Relaxed structures from a DFT study of W on Hf's site in HfZrO4 (Cmmm)

They can include metastable forms and reference structures, such as a clean host or a free molecule. Learned potentials proposed many of the starting structures, and made any amorphous part.

A periodic cell (Hf23O96WZr24, charge -1, atomic moments summing to 2.8 μB), relaxed in r2SCAN:
144
Lattice="-13.71 0 0 -6.855 -6.8707 9.7154 -6.855 6.8707 9.7154" pbc="T T T"
O -11.611 0 0.002
O -8.932 0 -0.001
Hf -6.855 0 0
O -4.777 0 0.001
W 0 0 0
Zr -10.297 0 1.607
Zr -3.408 0 1.607
O -15.796 0 3.242
Hf -13.709 0 3.204
O -11.623 0 3.241
O -8.933 0 3.243
Hf -6.854 0 3.243
O -4.776 0 3.24
Zr -13.71 -3.432 4.858
O -10.283 -2.113 4.855
O -3.427 -2.113 4.855
O -13.71 -1.325 4.86
O -6.855 -1.324 4.858
Zr -10.278 0 4.852
Zr -3.432 0 4.852
O -13.71 1.325 4.86
O -6.855 1.324 4.859
O -10.283 2.112 4.855
O -3.427 2.113 4.855
Zr -13.71 3.432 4.858
Hf -17.139 -3.433 6.476
O -15.057 -3.435 6.479
O -12.363 -3.435 6.479
Hf -10.281 -3.433 6.476
O -8.205 -3.425 6.468
O -5.505 -3.425 6.468
O -15.792 0 6.475
Hf -13.71 0 6.466
O -11.628 0 6.474
O -8.938 0 6.479
Hf -6.855 0 6.487
O -4.772 0 6.478
Hf -17.139 3.432 6.476
O -15.057 3.435 6.479
O -12.363 3.435 6.479
Hf -10.281 3.433 6.476
O -8.205 3.425 6.468
O -5.505 3.424 6.468
O -13.709 -5.547 8.096
O -6.853 -5.524 8.066
O -17.136 -4.751 8.093
O -10.286 -4.75 8.093
Zr -6.854 -3.456 8.099
Zr -13.71 -3.434 8.096
O -17.134 -2.11 8.096
O -10.287 -2.11 8.096
O -13.71 -1.322 8.096
O -6.855 -1.318 8.096
Zr -17.135 0 8.094
Zr -10.285 0 8.094
O -13.71 1.323 8.096
O -6.855 1.318 8.096
O -17.134 2.11 8.096
O -10.287 2.11 8.096
Zr -13.71 3.434 8.096
Zr -6.854 3.456 8.099
O -17.136 4.751 8.093
O -10.286 4.75 8.093
O -13.709 5.547 8.096
O -6.853 5.524 8.065
O -19.215 -3.424 9.716
Hf -17.141 -3.436 9.716
O -15.056 -3.434 9.715
O -12.364 -3.434 9.716
Hf -10.279 -3.436 9.715
O -8.205 -3.424 9.715
O -18.478 0 9.716
O -15.79 0 9.715
Hf -13.71 0 9.715
O -11.63 0 9.716
O -8.942 0 9.715
Hf -6.855 0 9.715
O -19.215 3.424 9.716
Hf -17.141 3.437 9.715
O -15.056 3.434 9.715
O -12.364 3.434 9.716
Hf -10.279 3.437 9.715
O -8.205 3.425 9.715
O -13.711 -5.547 11.335
O -17.134 -4.75 11.338
O -10.284 -4.751 11.338
Zr -20.566 -3.456 11.332
Zr -13.71 -3.434 11.335
O -17.133 -2.11 11.335
O -10.286 -2.11 11.335
O -20.565 -1.318 11.335
O -13.71 -1.322 11.335
Zr -17.135 0 11.337
Zr -10.284 0 11.337
O -20.565 1.318 11.335
O -13.71 1.322 11.335
O -17.133 2.11 11.335
O -10.286 2.11 11.335
Zr -13.71 3.434 11.335
Zr -20.566 3.456 11.332
O -17.134 4.75 11.338
O -10.284 4.751 11.338
O -13.71 5.547 11.335
O -20.567 -5.523 11.366
O -20.566 5.524 11.365
Hf -20.565 0 12.944
O -21.915 -3.424 12.963
O -19.215 -3.425 12.963
Hf -17.139 -3.432 12.954
O -15.057 -3.434 12.952
O -12.363 -3.435 12.951
Hf -10.281 -3.432 12.954
O -22.647 0 12.953
O -18.482 0 12.952
O -15.792 0 12.957
Hf -13.71 0 12.965
O -11.628 0 12.956
O -21.915 3.425 12.963
O -19.215 3.425 12.963
Hf -17.139 3.433 12.954
O -15.057 3.435 12.952
O -12.363 3.435 12.951
Hf -10.281 3.433 12.954
Zr -13.71 -3.432 14.573
O -23.993 -2.113 14.576
O -17.137 -2.112 14.576
O -20.565 -1.324 14.572
O -13.71 -1.325 14.571
Zr -23.988 0 14.578
Zr -17.142 0 14.578
O -20.565 1.324 14.572
O -13.71 1.325 14.571
O -23.993 2.113 14.576
O -17.137 2.113 14.576
Zr -13.71 3.432 14.573
O -22.644 0 16.19
Hf -20.566 0 16.188
O -18.487 0 16.188
O -15.796 0 16.19
Hf -13.711 0 16.227
O -11.624 0 16.189
Zr -24.012 0 17.824
Zr -17.122 0 17.824
O -15.808 0 19.429

A periodic cell (Hf23O96WZr24, charge +1, atomic moments summing to 1 μB), relaxed in r2SCAN:
144
Lattice="-13.71 0 0 -6.855 -6.8707 9.7154 -6.855 6.8707 9.7154" pbc="T T T"
O -11.769 0 0.001
O -8.969 -0.001 -0.001
Hf -6.855 0 -0.001
O -4.742 0 -0.001
O -1.941 0 0
Zr -10.274 0 1.644
Zr -3.438 0 1.645
O -15.785 -0.001 3.229
Hf -13.71 0 3.236
O -11.635 -0.001 3.23
O -8.948 0 3.227
Hf -6.855 0 3.233
O -4.763 0 3.227
O -13.71 -1.319 4.845
O -13.71 1.318 4.845
Zr -13.71 -3.435 4.856
Zr -6.855 -3.436 4.859
O -10.281 -2.112 4.861
O -3.429 -2.112 4.861
O -6.855 -1.322 4.852
Zr -17.129 0 4.869
Zr -10.291 0 4.869
O -6.855 1.321 4.852
O -10.281 2.111 4.861
O -3.429 2.111 4.861
Zr -13.71 3.434 4.856
Zr -6.855 3.436 4.859
O -8.198 -3.453 6.484
O -5.512 -3.453 6.484
Hf -17.138 -3.44 6.477
O -15.057 -3.439 6.476
O -12.363 -3.439 6.476
Hf -10.282 -3.44 6.477
O -15.791 0 6.479
Hf -13.71 0 6.475
O -11.629 0 6.479
O -8.938 -0.001 6.474
Hf -6.855 -0.001 6.471
O -4.772 0 6.474
Hf -17.138 3.439 6.477
O -15.057 3.438 6.476
O -12.363 3.438 6.476
Hf -10.282 3.439 6.477
O -8.198 3.452 6.484
O -5.512 3.452 6.484
O -13.71 -5.551 8.1
O -17.151 -4.77 8.103
O -10.269 -4.77 8.103
Zr -13.71 -3.433 8.097
Zr -6.855 -3.425 8.103
O -17.138 -2.115 8.094
O -10.282 -2.115 8.094
O -13.71 -1.322 8.093
O -6.855 -1.325 8.094
Zr -17.139 0 8.1
Zr -10.281 0 8.1
O -13.71 1.321 8.093
O -6.855 1.324 8.094
O -17.138 2.115 8.094
O -10.282 2.115 8.094
Zr -13.71 3.433 8.097
Zr -6.855 3.424 8.103
O -17.152 4.77 8.103
O -10.269 4.77 8.103
O -13.71 5.551 8.1
O -6.855 -5.578 8.153
O -6.855 5.577 8.153
O -19.219 -3.428 9.715
Hf -17.137 -3.432 9.715
O -15.058 -3.437 9.715
O -12.362 -3.437 9.715
Hf -10.283 -3.432 9.715
O -8.201 -3.427 9.715
O -18.485 0 9.715
O -15.793 0 9.715
Hf -13.71 0 9.714
O -11.627 0 9.715
O -8.935 -0.001 9.715
Hf -6.855 -0.001 9.716
O -19.22 3.426 9.715
Hf -17.137 3.432 9.715
O -15.058 3.436 9.715
O -12.363 3.436 9.715
Hf -10.283 3.432 9.715
O -8.2 3.426 9.714
W -6.855 6.87 9.713
O -20.565 -5.575 11.28
O -13.71 -5.551 11.33
O -17.151 -4.77 11.327
O -10.268 -4.77 11.327
Zr -20.565 -3.427 11.327
Zr -13.71 -3.433 11.334
O -17.138 -2.115 11.336
O -10.282 -2.115 11.336
O -20.565 -1.323 11.336
O -13.71 -1.321 11.337
Zr -17.139 0 11.33
Zr -10.281 0 11.33
O -20.565 1.322 11.336
O -13.71 1.321 11.337
O -17.138 2.115 11.336
O -10.282 2.115 11.336
Zr -20.565 3.426 11.327
Zr -13.71 3.433 11.334
O -17.151 4.77 11.327
O -10.269 4.77 11.327
O -20.565 5.574 11.279
O -13.71 5.551 11.33
O -21.908 -3.451 12.946
O -19.222 -3.451 12.947
O -21.908 3.451 12.946
O -19.222 3.451 12.946
Hf -17.138 -3.439 12.954
O -15.057 -3.438 12.954
O -12.363 -3.438 12.954
Hf -10.282 -3.439 12.953
O -22.649 0 12.957
Hf -20.565 0 12.959
O -18.482 0 12.957
O -15.791 0 12.951
Hf -13.71 0 12.954
O -11.629 0 12.951
Hf -17.138 3.439 12.954
O -15.057 3.438 12.954
O -12.363 3.438 12.954
Hf -10.282 3.439 12.953
O -17.139 -2.111 14.569
O -10.281 -2.112 14.569
O -20.565 -1.322 14.578
O -13.71 -1.318 14.586
Zr -17.129 0 14.561
Zr -10.292 0 14.561
O -20.565 1.321 14.578
O -13.71 1.318 14.586
O -17.139 2.111 14.569
O -10.281 2.111 14.569
O -22.658 -0.001 16.203
Hf -20.565 0 16.197
O -18.472 0 16.203
O -15.784 0 16.201
Hf -13.71 0 16.192
O -11.636 0 16.201
Zr -23.982 0 17.785
Zr -17.147 0 17.786

A periodic cell (Hf23O96WZr24, charge -2, atomic moments summing to 2 μB), relaxed in r2SCAN:
144
Lattice="-13.71 0 0 -6.855 -6.8707 9.7154 -6.855 6.8707 9.7154" pbc="T T T"
O -4.777 -0.001 -0.001
Zr -10.303 0.004 1.607
Zr -3.41 0.004 1.607
O -15.797 0.005 3.24
Hf -13.711 0.006 3.2
O -11.625 0.006 3.24
O -8.935 -0.003 3.24
Hf -6.856 0.002 3.242
O -4.777 -0.002 3.24
Zr -10.278 0.003 4.849
Zr -3.433 0.003 4.849
Zr -13.711 -3.43 4.863
Zr -6.857 -3.436 4.896
O -17.128 -2.107 4.852
O -10.293 -2.107 4.852
O -13.711 -1.321 4.86
O -6.856 -1.317 4.859
O -13.711 1.323 4.86
O -6.856 1.323 4.857
O -10.277 2.111 4.86
O -3.435 2.111 4.86
Hf -17.141 -3.431 6.478
O -15.059 -3.431 6.471
O -12.362 -3.432 6.471
Hf -10.28 -3.431 6.479
O -8.23 -3.427 6.455
O -5.481 -3.427 6.452
O -15.793 0.006 6.475
Hf -13.711 0.003 6.46
O -11.629 0.007 6.474
O -8.939 -0.001 6.478
Hf -6.856 0.001 6.487
O -4.773 0 6.477
Hf -17.136 3.436 6.476
O -15.063 3.438 6.484
O -12.358 3.437 6.485
Hf -10.286 3.436 6.476
O -8.207 3.426 6.476
O -5.505 3.425 6.477
O -13.711 -5.548 8.096
O -6.855 -5.53 8.064
O -17.12 -4.755 8.091
O -10.301 -4.755 8.091
Zr -6.854 -3.454 8.132
Zr -13.71 -3.43 8.098
O -17.119 -2.104 8.092
O -10.305 -2.104 8.092
O -13.71 -1.316 8.095
O -6.855 -1.312 8.095
Zr -17.137 -0.001 8.094
Zr -10.286 0 8.094
O -13.711 1.324 8.096
O -6.856 1.322 8.096
O -17.136 2.111 8.098
O -10.285 2.111 8.098
Zr -13.711 3.436 8.081
Zr -6.856 3.458 8.096
O -17.139 4.756 8.095
O -10.283 4.756 8.095
O -6.855 5.526 8.061
O -13.711 5.551 8.097
O -18.467 -6.867 9.715
Hf -13.711 -6.868 9.715
O -8.955 -6.867 9.715
O -19.166 -3.408 9.716
Hf -17.134 -3.436 9.715
O -15.057 -3.431 9.714
O -12.365 -3.432 9.716
Hf -10.287 -3.436 9.715
O -8.255 -3.407 9.711
O -18.48 0 9.715
O -15.791 0.006 9.715
Hf -13.711 0.004 9.715
O -11.631 0.007 9.715
O -8.941 -0.001 9.715
Hf -6.856 0 9.715
O -19.215 3.427 9.715
Hf -17.137 3.439 9.715
O -15.058 3.436 9.715
O -12.364 3.436 9.715
Hf -10.285 3.439 9.715
O -8.206 3.428 9.715
O -15.79 6.869 9.715
W -6.856 6.868 9.715
O -13.711 -5.548 11.335
O -17.12 -4.755 11.339
O -10.301 -4.755 11.34
Zr -20.568 -3.454 11.3
Zr -13.712 -3.43 11.332
O -17.117 -2.103 11.338
O -10.304 -2.104 11.338
O -20.566 -1.312 11.335
O -13.711 -1.316 11.335
Zr -17.136 0 11.336
Zr -10.285 0 11.336
O -20.566 1.322 11.334
O -13.711 1.324 11.334
O -17.136 2.111 11.332
O -10.285 2.111 11.333
Zr -13.71 3.436 11.348
Zr -20.566 3.457 11.334
O -17.139 4.756 11.335
O -10.284 4.756 11.336
O -13.71 5.551 11.334
O -20.568 -5.529 11.368
O -20.566 5.527 11.368
Hf -20.566 0.001 12.943
O -15.062 3.438 12.945
O -12.359 3.437 12.947
O -21.942 -3.425 12.979
O -19.19 -3.426 12.977
Hf -17.141 -3.431 12.952
O -15.059 -3.432 12.959
O -12.363 -3.432 12.959
Hf -10.281 -3.431 12.952
O -22.649 -0.001 12.953
O -18.482 0 12.953
O -15.793 0.006 12.956
Hf -13.711 0.004 12.97
O -11.628 0.007 12.955
O -21.916 3.427 12.954
O -19.215 3.427 12.955
Hf -17.136 3.436 12.955
Hf -10.286 3.436 12.955
Zr -20.565 -3.436 14.534
Zr -13.71 -3.429 14.568
O -17.128 -2.107 14.579
O -10.295 -2.107 14.579
O -20.565 -1.317 14.572
O -13.71 -1.321 14.57
Zr -23.989 0.003 14.581
Zr -17.143 0.003 14.581
O -20.566 1.323 14.573
O -13.712 1.323 14.57
O -23.986 2.112 14.57
O -17.144 2.112 14.57
O -22.645 -0.003 16.19
Hf -20.566 0.002 16.188
O -18.486 -0.002 16.19
O -15.796 0.006 16.19
Hf -13.711 0.006 16.23
O -11.625 0.007 16.19
Zr -24.011 0.003 17.824
Zr -17.119 0.004 17.823

A periodic cell (Hf11O48WZr12, charge +2), relaxed in HSE06:
72
Lattice="6.855 -6.8707 0 -6.855 -6.8707 0 0 0 -9.7154" pbc="T T T"
O 0 -12.478 -8.274
O 0.001 -1.27 -8.271
Zr 0.001 -10.247 -8.105
O -3.435 -8.97 -8.101
O 3.437 -8.97 -8.101
O 0.001 -8.193 -8.097
Zr -3.411 -6.873 -8.078
Zr 3.411 -6.873 -8.076
O 0.001 -5.547 -8.094
O -3.436 -4.775 -8.1
O 3.438 -4.776 -8.101
Zr 0.001 -3.482 -8.107
O -1.323 -10.347 -6.489
O 1.325 -10.348 -6.489
O -4.785 -6.872 -6.494
O -2.104 -6.872 -6.482
Hf 0 -6.87 -6.466
O 2.105 -6.872 -6.482
O 4.787 -6.872 -6.494
Hf -3.427 -3.438 -6.479
O -1.323 -3.398 -6.488
O 1.325 -3.398 -6.488
Hf 3.429 -3.438 -6.479
Hf 0.001 -0.002 -6.458
O 0.001 -12.445 -4.857
Zr 0.001 -10.307 -4.857
O -3.412 -8.975 -4.859
O 3.413 -8.975 -4.859
O 0.001 -8.205 -4.859
Zr -3.445 -6.873 -4.858
Zr 3.447 -6.873 -4.857
O 0.001 -5.54 -4.858
O -3.412 -4.771 -4.858
O 3.413 -4.77 -4.858
Zr 0.001 -3.442 -4.858
O 0.001 -1.302 -4.857
Hf 0.002 -6.874 -3.251
O -1.323 -10.346 -3.228
O 1.325 -10.345 -3.228
O -4.785 -6.872 -3.223
O -2.103 -6.873 -3.234
O 2.105 -6.873 -3.234
O 4.787 -6.872 -3.223
Hf -3.427 -3.437 -3.237
O -1.324 -3.397 -3.228
O 1.325 -3.398 -3.228
Hf 3.428 -3.437 -3.236
Hf 0.001 -0.009 -3.246
Zr 0 -10.251 -1.61
O -3.435 -8.97 -1.616
O 3.436 -8.97 -1.616
O 0.001 -8.194 -1.619
Zr -3.41 -6.873 -1.64
Zr 3.413 -6.873 -1.639
O 0 -5.547 -1.623
O -3.436 -4.776 -1.616
O 3.438 -4.776 -1.616
Zr 0 -3.483 -1.61
O 0.001 -1.269 -1.45
O 0.001 -12.477 -1.443
W 0.001 -13.736 0.001
O -1.328 -10.287 0
O 1.33 -10.287 0
O -4.91 -6.873 0
O -2.116 -6.871 -0.001
Hf 0.001 -6.863 0
O 2.118 -6.871 -0.001
O 4.912 -6.873 -0.001
O -1.329 -3.458 -0.001
O 1.331 -3.459 -0.001
Hf -3.427 -3.438 -0.001
Hf 3.428 -3.438 -0.001

A periodic cell (Hf11O48WZr12, charge +1, net moment 1 μB), relaxed in HSE06:
72
Lattice="6.855 -6.8707 0 -6.855 -6.8707 0 0 0 -9.7154" pbc="T T T"
Hf -3.426 -10.305 -9.712
O -1.332 -10.291 -9.712
O 1.335 -10.292 -9.712
O -4.924 -6.869 -9.71
O -2.127 -6.87 -9.713
Hf 0.001 -6.871 -9.71
O 2.13 -6.87 -9.713
O 4.927 -6.869 -9.711
Hf -3.426 -3.434 -9.712
O -1.333 -3.448 -9.712
O 1.335 -3.448 -9.712
O 0.001 -12.447 -8.163
O 0.002 -1.291 -8.165
Zr 0.001 -10.302 -8.102
O -3.444 -8.967 -8.098
O 3.446 -8.967 -8.098
O 0.002 -8.196 -8.095
Zr -3.424 -6.87 -8.071
Zr 3.424 -6.87 -8.068
O 0.001 -5.543 -8.095
O -3.444 -4.772 -8.097
O 3.447 -4.772 -8.098
Zr 0.001 -3.437 -8.101
Hf -3.426 -10.305 -6.474
O -1.329 -10.321 -6.481
O 1.332 -10.322 -6.481
O -4.771 -6.87 -6.476
O -2.105 -6.87 -6.486
Hf 0 -6.87 -6.473
O 2.107 -6.87 -6.485
O 4.773 -6.87 -6.477
Hf -3.426 -3.433 -6.474
O -1.329 -3.417 -6.481
O 1.331 -3.417 -6.481
Hf 0 0.001 -6.479
O 0.001 -12.421 -4.857
Zr 0.001 -10.307 -4.854
O -3.416 -8.973 -4.854
O 3.418 -8.973 -4.854
O 0.001 -8.198 -4.854
Zr -3.444 -6.87 -4.853
Zr 3.447 -6.87 -4.854
O 0.001 -5.541 -4.854
O -3.416 -4.766 -4.855
O 3.419 -4.766 -4.854
Zr 0.001 -3.431 -4.855
O 0.001 -1.319 -4.854
Hf -3.427 -10.305 -3.235
O -1.33 -10.322 -3.228
O 1.332 -10.323 -3.228
Hf -6.853 -6.869 -3.236
O -4.771 -6.869 -3.232
O -2.104 -6.87 -3.222
Hf 0.002 -6.87 -3.238
O 2.108 -6.869 -3.223
O 4.773 -6.87 -3.233
Hf -3.426 -3.435 -3.235
O -1.329 -3.417 -3.228
O 1.331 -3.418 -3.228
Zr 0.001 -10.3 -1.609
O -3.444 -8.968 -1.611
O 3.446 -8.967 -1.611
O 0.001 -8.199 -1.614
Zr -3.422 -6.87 -1.64
Zr 3.426 -6.87 -1.638
O 0.001 -5.541 -1.614
O -3.443 -4.772 -1.611
O 3.446 -4.772 -1.611
Zr 0.001 -3.442 -1.607
O 0.001 -12.452 -1.542
O 0.001 -1.287 -1.543
W 0.001 0 0

A periodic cell (Hf11O48WZr12, net moment 2 μB), relaxed in HSE06:
72
Lattice="6.855 -6.8707 0 -6.855 -6.8707 0 0 0 -9.7154" pbc="T T T"
O -1.333 -10.301 -9.714
O 1.335 -10.302 -9.713
O 0.001 -1.294 -8.154
O 0.001 -12.407 -8.095
Zr 0 -10.321 -8.092
O -3.434 -8.975 -8.099
O 3.436 -8.975 -8.099
O 0 -8.201 -8.099
Zr -3.443 -6.87 -8.097
Zr 3.445 -6.87 -8.094
O 0 -5.539 -8.098
O -3.431 -4.764 -8.096
O 3.433 -4.765 -8.096
Zr 0 -3.431 -8.108
Hf 0.002 -13.723 -6.493
Hf -3.426 -10.305 -6.478
O -1.335 -10.308 -6.471
O 1.337 -10.309 -6.472
Hf 3.428 -10.304 -6.477
O -4.761 -6.877 -6.475
O -2.1 -6.87 -6.486
Hf 0 -6.875 -6.481
O 2.099 -6.869 -6.488
O 4.765 -6.877 -6.476
O -1.33 -3.419 -6.487
O 1.332 -3.419 -6.487
O 0.001 -12.418 -4.852
Zr 0.001 -10.314 -4.854
O -3.421 -8.977 -4.856
O 3.422 -8.977 -4.855
O 0.001 -8.202 -4.855
Zr -3.423 -6.872 -4.855
Zr 3.425 -6.872 -4.86
O 0.001 -5.543 -4.861
O -3.42 -4.767 -4.861
O 3.422 -4.767 -4.86
Zr 0 -3.431 -4.861
O 0.001 -1.326 -4.864
O -1.331 -10.325 -3.229
O 1.333 -10.325 -3.229
O -4.764 -6.868 -3.24
O -2.097 -6.875 -3.228
Hf 0.001 -6.869 -3.235
O 2.101 -6.875 -3.23
O 4.763 -6.867 -3.241
Hf -3.426 -3.44 -3.238
O -1.335 -3.435 -3.244
O 1.336 -3.436 -3.244
Hf 3.428 -3.439 -3.238
Hf 0 -0.02 -3.222
O 0.001 -12.45 -1.562
Zr 0.002 -10.313 -1.609
O -3.432 -8.979 -1.62
O 3.432 -8.979 -1.621
O 0.002 -8.205 -1.617
Zr -3.443 -6.874 -1.622
Zr 3.445 -6.874 -1.619
O 0.002 -5.544 -1.617
O -3.435 -4.769 -1.617
O 3.436 -4.769 -1.617
Zr 0.001 -3.424 -1.623
O 0.001 -1.337 -1.621
O -4.824 -6.872 0
O -2.112 -6.872 -0.001
Hf 0.001 -6.872 0
O 2.113 -6.872 0.001
O 4.826 -6.873 -0.001
Hf -3.427 -3.437 -0.001
O -1.334 -3.442 -0.003
O 1.336 -3.443 -0.002
Hf 3.429 -3.437 0
W 0.001 -0.001 -0.001

A periodic cell (Hf11O48WZr12, charge -1, net moment 3 μB), relaxed in HSE06:
72
Lattice="6.855 -6.8707 0 -6.855 -6.8707 0 0 0 -9.7154" pbc="T T T"
O -4.744 -6.872 -9.714
O 2.1 -6.872 -9.714
O -0.001 -12.39 -8.07
Zr 0 -10.334 -8.101
O -3.427 -8.982 -8.094
O 3.432 -8.982 -8.095
O -0.001 -8.201 -8.097
Zr -3.449 -6.872 -8.107
Zr 3.455 -6.872 -8.104
O -0.001 -5.543 -8.097
O -3.427 -4.762 -8.094
O 3.431 -4.762 -8.095
Zr -0.001 -3.41 -8.101
O -0.001 -1.355 -8.07
O -1.336 -10.3 -6.473
O 1.338 -10.3 -6.474
O -4.756 -6.872 -6.473
O -2.093 -6.872 -6.476
Hf 0.001 -6.872 -6.483
O 2.094 -6.872 -6.478
O 4.76 -6.872 -6.472
Hf -3.427 -3.436 -6.477
O -1.336 -3.444 -6.473
O 1.338 -3.443 -6.474
Hf 3.428 -3.437 -6.476
Hf 0.002 -0.001 -6.509
O 0.001 -12.414 -4.858
Zr 0.001 -10.316 -4.858
O -3.432 -8.978 -4.858
O 3.433 -8.978 -4.858
O 0.001 -8.202 -4.858
Zr -3.414 -6.872 -4.856
Zr 3.416 -6.872 -4.859
O 0.001 -5.542 -4.858
O -3.432 -4.766 -4.859
O 3.433 -4.767 -4.858
Zr 0.001 -3.428 -4.858
O 0.001 -1.331 -4.858
O -1.337 -10.301 -3.242
O 1.338 -10.3 -3.243
O -4.759 -6.872 -3.244
O -2.092 -6.872 -3.237
Hf 0 -6.872 -3.233
O 2.094 -6.872 -3.24
O 4.758 -6.872 -3.244
Hf -3.426 -3.437 -3.239
O -1.337 -3.443 -3.242
O 1.338 -3.444 -3.243
Hf 3.429 -3.436 -3.239
Hf -0.001 -0.001 -3.207
O 0.002 -12.39 -1.646
Zr 0.003 -10.334 -1.616
O -3.43 -8.981 -1.621
O 3.429 -8.982 -1.622
O 0.002 -8.201 -1.619
Zr -3.453 -6.872 -1.613
Zr 3.451 -6.872 -1.61
O 0.003 -5.543 -1.619
O -3.43 -4.763 -1.621
O 3.429 -4.762 -1.622
Zr 0.002 -3.411 -1.616
O 0.002 -1.354 -1.646
O -1.338 -10.299 -0.001
O 1.34 -10.299 0.001
O -2.098 -6.872 -0.002
Hf 0.001 -6.872 -0.001
O 4.746 -6.872 -0.002
Hf -3.427 -3.437 -0.001
O -1.338 -3.445 -0.001
O 1.339 -3.445 0.001
Hf 3.429 -3.437 -0.001
W 0.001 -0.001 0

A periodic cell (Hf11O48WZr12, charge -2, net moment 2 μB), relaxed in HSE06:
72
Lattice="6.855 -6.8707 0 -6.855 -6.8707 0 0 0 -9.7154" pbc="T T T"
O -4.784 -6.872 -9.69
O 2.081 -6.872 -9.692
W 6.776 -6.872 -9.624
Zr 3.683 -6.872 -8.165
Zr 0.02 -10.302 -8.096
O -3.434 -8.989 -8.093
O 3.51 -8.977 -8.107
O -0.025 -8.194 -8.096
Zr -3.449 -6.872 -8.094
O -0.025 -5.55 -8.096
O -3.433 -4.755 -8.093
O 3.51 -4.767 -8.107
Zr 0.019 -3.442 -8.095
O 0.132 -12.322 -8.047
O 0.132 -1.422 -8.047
Hf 6.82 -6.872 -6.56
O -1.328 -10.307 -6.466
O 1.352 -10.252 -6.465
O -4.758 -6.872 -6.465
O -2.099 -6.872 -6.472
Hf 0.039 -6.872 -6.481
O 2.109 -6.872 -6.523
O 1.352 -3.492 -6.465
Hf -3.416 -3.426 -6.479
O -1.328 -3.438 -6.466
Hf 3.439 -3.448 -6.479
O 4.79 -6.872 -6.348
Zr 0.009 -10.335 -4.853
O -3.431 -8.98 -4.867
O 3.42 -8.988 -4.852
O -0.016 -8.205 -4.857
Zr -3.447 -6.872 -4.855
Zr 3.355 -6.872 -4.883
O -0.016 -5.539 -4.857
O -3.431 -4.764 -4.867
O 3.42 -4.756 -4.852
Zr 0.009 -3.409 -4.853
O 0.011 -12.408 -4.85
O 0.011 -1.336 -4.85
O 2.031 -6.872 -3.275
O 4.719 -6.872 -3.262
Hf -3.422 -10.304 -3.24
O -1.335 -10.301 -3.237
O 1.34 -10.318 -3.238
O -4.789 -6.872 -3.235
O -2.133 -6.872 -3.224
Hf -0.055 -6.872 -3.235
Hf 6.782 -6.872 -3.201
Hf -3.422 -3.44 -3.24
O -1.335 -3.443 -3.237
O 1.34 -3.426 -3.238
O -0.014 -12.399 -1.608
Zr 0.011 -10.354 -1.609
O -3.431 -8.977 -1.617
O 3.395 -8.999 -1.635
O -0.007 -8.204 -1.622
Zr -3.513 -6.872 -1.583
Zr 3.333 -6.872 -1.615
O -0.007 -5.54 -1.622
O -3.431 -4.767 -1.617
O 3.395 -4.746 -1.635
Zr 0.011 -3.391 -1.609
O -0.013 -1.345 -1.608
O 4.777 -6.872 -0.259
Hf -3.416 -10.31 -0.006
O -1.329 -10.299 -0.002
O 1.351 -10.265 -0.003
O -2.116 -6.872 0
Hf 0.014 -6.872 -0.003
O 1.351 -3.479 -0.003
Hf -3.416 -3.435 -0.006
O -1.329 -3.445 -0.002

A periodic cell (Hf11O48WZr12, charge +2), relaxed in DD-RSH-CAM:
72
Lattice="6.855 -6.8707 0 -6.855 -6.8707 0 0 0 -9.7154" pbc="T T T"
O 0 -12.485 -8.281
O 0.001 -1.265 -8.278
Zr 0.001 -10.243 -8.106
O -3.436 -8.972 -8.1
O 3.437 -8.973 -8.1
O 0.001 -8.191 -8.097
Zr -3.415 -6.873 -8.077
Zr 3.415 -6.873 -8.075
O 0.001 -5.55 -8.095
O -3.437 -4.773 -8.1
O 3.439 -4.773 -8.1
Zr 0.001 -3.486 -8.108
O -1.318 -10.343 -6.489
O 1.32 -10.344 -6.489
O -4.782 -6.872 -6.492
O -2.11 -6.872 -6.484
Hf 0 -6.87 -6.466
O 2.112 -6.872 -6.484
O 4.784 -6.872 -6.491
Hf -3.427 -3.438 -6.479
O -1.318 -3.401 -6.489
O 1.32 -3.401 -6.488
Hf 3.429 -3.437 -6.48
Hf 0.001 -0.002 -6.458
O 0.001 -12.448 -4.857
Zr 0.001 -10.307 -4.857
O -3.414 -8.977 -4.858
O 3.415 -8.977 -4.859
O 0.001 -8.202 -4.859
Zr -3.443 -6.873 -4.858
Zr 3.445 -6.873 -4.856
O 0.001 -5.543 -4.858
O -3.414 -4.768 -4.858
O 3.416 -4.768 -4.858
Zr 0.001 -3.442 -4.858
O 0.001 -1.299 -4.857
Hf 0.002 -6.874 -3.25
O -1.318 -10.342 -3.228
O 1.32 -10.342 -3.228
O -4.782 -6.872 -3.225
O -2.11 -6.873 -3.232
O 2.112 -6.873 -3.232
O 4.784 -6.872 -3.225
Hf -3.427 -3.437 -3.236
O -1.319 -3.401 -3.228
O 1.32 -3.401 -3.228
Hf 3.428 -3.437 -3.236
Hf 0.001 -0.009 -3.246
Zr 0 -10.247 -1.61
O -3.435 -8.972 -1.616
O 3.437 -8.972 -1.616
O 0.001 -8.191 -1.619
Zr -3.415 -6.873 -1.64
Zr 3.418 -6.873 -1.639
O 0.001 -5.55 -1.622
O -3.437 -4.773 -1.617
O 3.439 -4.773 -1.616
Zr 0.001 -3.487 -1.609
O 0.001 -12.482 -1.436
O 0.001 -1.264 -1.444
W 0.001 -13.737 0
O -1.323 -10.282 0
O 1.325 -10.282 0
O -4.916 -6.873 0
O -2.125 -6.871 -0.001
Hf 0.001 -6.863 0
O 2.127 -6.871 -0.001
O 4.917 -6.873 -0.001
O -1.324 -3.463 -0.001
O 1.326 -3.464 -0.001
Hf -3.427 -3.438 -0.001
Hf 3.428 -3.438 -0.001
